Relaxed structures: ZrNi5

One point defect at a time was put into ZrNi5: Ni vacancy (16-fold site); Ni-on-Zr antisite. The perfect cell has 24 atoms. Its lattice was held, and the atoms relaxed.

A neutral Ni vacancy (16-fold site) in ZrNi5 (F-43m), 24-atom cell, spin-polarized, relaxed in PBE (Quantum ESPRESSO):
{"group": "P-43m", "cell": {"a": 6.707}, "sites": [["Ni", "3d", 0, 0, 0.5], ["Ni", "4e", 0.1258, 0.1258, 0.8742], ["Ni", "12i", 0.122, 0.3725, 0.6275], ["Zr", "4e", 0.2523, 0.2523, 0.2523]]}

A neutral Ni-on-Zr antisite in ZrNi5 (F-43m), 24-atom cell, spin-polarized, relaxed in PBE (Quantum ESPRESSO):
{"group": "P-43m", "cell": {"a": 6.707}, "sites": [["Ni", "1a", 0, 0, 0], ["Ni", "4e", 0.2444, 0.2444, 0.2444], ["Ni", "4e", 0.3751, 0.3751, 0.6249], ["Ni", "12i", 0.1224, 0.1224, 0.6281], ["Zr", "3c", 0, 0.5, 0.5]]}
